Relaxed structures: Cs2Sb2Al2O7

Films of Cs2Sb2Al2O7 were cut with (10-10) or (10-11) faces. Each has the bulk's composition, and bare surfaces. The in-plane lattice was held at the bulk's, and all atoms relaxed.

Cs2Sb2Al2O7 (P-3m1), relaxed in HSE06 (our DFT code):
{"group": "P-3m1", "cell": {"a": 5.725, "c": 9.103}, "sites": [["Al", "2c", 0, 0, 0.1876], ["Cs", "2d", "1/3", "2/3", 0.3986], ["O", "1a", 0, 0, 0], ["O", "6i", 0.1669, 0.3339, 0.7408], ["Sb", "2d", "1/3", "2/3", 0.8547]]}

Cs2Sb2Al2O7 (P-3m1), relaxed in LDA (SIESTA):
{"group": "P-3m1", "cell": {"a": 5.672, "c": 8.555}, "sites": [["Al", "2c", 0, 0, 0.1994], ["Cs", "2d", "1/3", "2/3", 0.4064], ["O", "1a", 0, 0, 0], ["O", "6i", 0.1672, 0.3344, 0.7248], ["Sb", "2d", "1/3", "2/3", 0.8551]]}

The (10-10) surface of Cs2Sb2Al2O7 (P-3m1), 9.9 Å film, relaxed in HSE06 (our DFT code):
26
Lattice="5.7251 0 0 0 9.105 0 0 0 21.2674" pbc="T T F"
Cs 0 3.406 5.812
O 2.863 2.441 6.398
Sb 0 8.788 7.105
O 1.403 7.669 7.721
O 4.322 7.669 7.721
Al 2.863 2.307 8.079
Al 2.863 8.154 8.606
O 2.863 0.731 8.889
O 1.4 3.039 8.873
O 4.325 3.039 8.873
Sb 0 1.805 9.296
Cs 0 5.683 9.612
O 2.863 7.169 10.075
O 0 1.936 11.192
Cs 2.863 3.422 11.655
Sb 2.863 7.3 11.971
O 1.463 6.066 12.394
O 4.263 6.066 12.394
O 0 8.374 12.378
Al 0 0.951 12.662
Al 0 6.798 13.188
O 1.459 1.436 13.547
O 4.266 1.436 13.547
Sb 2.863 0.317 14.163
O 0 6.664 14.869
Cs 2.863 5.699 15.456

The (10-10) surface of Cs2Sb2Al2O7 (P-3m1), 9.9 Å film, relaxed in PBEsol (our DFT code):
26
Lattice="5.7199 0 0 0 8.8782 0 0 0 21.2674" pbc="T T F"
Cs 0 3.252 5.921
O 2.86 2.075 6.412
Sb 0 8.544 7.075
O 1.405 7.409 7.71
O 4.315 7.409 7.71
Al 2.86 2.153 8.111
Al 2.86 7.875 8.623
O 1.396 2.979 8.805
O 4.324 2.979 8.805
O 2.86 0.656 9.086
Sb 0 1.739 9.326
Cs 0 5.54 9.691
O 2.86 6.803 10.048
O 0 2.075 11.22
Cs 2.86 3.339 11.576
Sb 2.86 7.139 11.941
O 0 8.222 12.182
O 1.464 5.9 12.462
O 4.256 5.9 12.462
Al 0 1.004 12.645
Al 0 6.725 13.157
O 1.455 1.469 13.557
O 4.265 1.469 13.557
Sb 2.86 0.334 14.192
O 0 6.803 14.856
Cs 2.86 5.626 15.347

The (10-10) surface of Cs2Sb2Al2O7 (P-3m1), 9.9 Å film, relaxed in r2SCAN (our DFT code):
26
Lattice="5.7252 0 0 0 8.9579 0 0 0 21.2674" pbc="T T F"
Cs 0 3.343 5.877
O 2.863 2.177 6.407
Sb 0 8.603 7.07
O 1.407 7.492 7.717
O 4.318 7.492 7.717
Al 2.863 2.186 8.098
Al 2.863 7.956 8.619
O 1.399 2.976 8.819
O 4.326 2.976 8.819
O 2.863 0.664 9.017
Sb 0 1.748 9.311
Cs 0 5.575 9.678
O 2.863 6.925 10.064
O 0 2.033 11.204
Cs 2.863 3.383 11.589
Sb 2.863 7.21 11.956
O 0 8.294 12.251
O 1.464 5.982 12.448
O 4.262 5.982 12.448
Al 0 1.002 12.648
Al 0 6.772 13.17
O 1.456 1.466 13.55
O 4.27 1.466 13.55
Sb 2.863 0.354 14.198
O 0 6.781 14.86
Cs 2.863 5.615 15.391

The (10-11) surface of Cs2Sb2Al2O7 (P-3m1), 8.7 Å film, relaxed in HSE06 (our DFT code):
26
Lattice="5.7251 0 0 -2.8625 10.3666 0 0 0 20.7693" pbc="T T F"
Cs 0 7.9 6.544
O 2.863 8.824 6.552
Sb 0 0.186 7.296
Al 2.863 3.939 7.938
O 1.434 4.872 7.968
O 4.291 4.872 7.968
O 2.863 2.307 8.175
O -1.433 10.215 8.619
O 1.433 10.215 8.619
Al 2.863 0.765 8.993
Sb 0 4.503 9.236
Cs 2.863 7.432 9.307
O 0 6.246 10.017
O 2.863 1.145 10.752
Sb 2.863 2.887 11.533
Cs 2.863 10.325 11.462
Al 0 6.625 11.776
O -1.433 7.542 12.15
O 1.433 7.542 12.15
O 0 5.083 12.594
O 1.428 2.518 12.801
O 4.297 2.518 12.801
Al 0 3.452 12.831
Sb 2.863 7.204 13.473
O 2.863 8.933 14.217
Cs 0 9.858 14.226

The (10-11) surface of Cs2Sb2Al2O7 (P-3m1), 8.7 Å film, relaxed in PBEsol (our DFT code):
26
Lattice="5.7199 0 0 -2.86 10.1667 0 0 0 20.7693" pbc="T T F"
O 2.86 8.578 6.551
Cs 0 7.68 6.685
Sb 0 0.137 7.327
Al 2.86 3.843 7.936
O 1.426 4.784 7.946
O 4.294 4.784 7.946
O 2.86 2.205 8.179
O -1.432 9.91 8.668
O 1.432 9.91 8.668
Al 2.86 0.676 9.029
Sb 0 4.393 9.241
Cs 2.86 7.256 9.339
O 0 6.169 9.982
O 2.86 1.079 10.787
Cs 2.86 10.159 11.43
Sb 2.86 2.855 11.528
Al 0 6.572 11.74
O -1.432 7.504 12.101
O 1.432 7.504 12.101
O 0 5.043 12.59
O 1.434 2.464 12.823
O 4.286 2.464 12.823
Al 0 3.405 12.833
Sb 2.86 7.111 13.442
Cs 0 9.734 14.084
O 2.86 8.837 14.218

The (10-11) surface of Cs2Sb2Al2O7 (P-3m1), 8.7 Å film, relaxed in r2SCAN (our DFT code):
26
Lattice="5.7252 0 0 -2.8626 10.2385 0 0 0 20.7693" pbc="T T F"
Cs 0 7.767 6.644
O 2.863 8.718 6.568
Sb 0 0.204 7.332
Al 2.863 3.901 7.883
O 1.429 4.831 7.903
O 4.296 4.831 7.903
O 2.863 2.28 8.19
O -1.433 10.07 8.663
O 1.433 10.07 8.663
Al 2.863 0.752 9.031
Sb 0 4.411 9.176
Cs 2.863 7.319 9.318
O 0 6.151 9.983
O 2.863 1.148 10.787
Cs 2.863 10.218 11.451
Sb 2.863 2.888 11.594
Al 0 6.547 11.738
O -1.433 7.467 12.107
O 1.433 7.467 12.107
O 0 5.019 12.579
O 1.433 2.469 12.866
O 4.292 2.469 12.866
Al 0 3.398 12.886
Sb 2.863 7.095 13.437
Cs 0 9.771 14.125
O 2.863 8.819 14.201

The (10-11) surface of Cs2Sb2Al2O7 (P-3m1), 8.7 Å film, relaxed in LDA (SIESTA):
26
Lattice="5.6721 0 0 -2.8361 9.8652 0 0 0 20.7693" pbc="T T F"
O 2.836 8.45 6.635
Cs 0 7.52 6.868
Sb 0 0.277 7.506
O 1.402 4.671 7.72
O 4.27 4.671 7.72
Al 2.836 3.762 7.843
O 2.836 2.235 8.477
O -1.418 9.627 8.842
O 1.418 9.627 8.842
Sb 0 4.202 9.05
Al 2.836 0.672 9.247
Cs 2.836 7.026 9.279
O 0 6.014 9.772
O 2.836 1.019 10.998
Cs 0 0.007 11.49
Al 0 6.361 11.522
Sb 2.836 2.831 11.719
O -1.418 7.272 11.927
O 1.418 7.272 11.927
O 0 4.798 12.293
Al 0 3.271 12.926
O 1.434 2.363 13.05
O 4.238 2.363 13.05
Sb 2.836 6.756 13.263
Cs 0 9.378 13.901
O 2.836 8.448 14.135
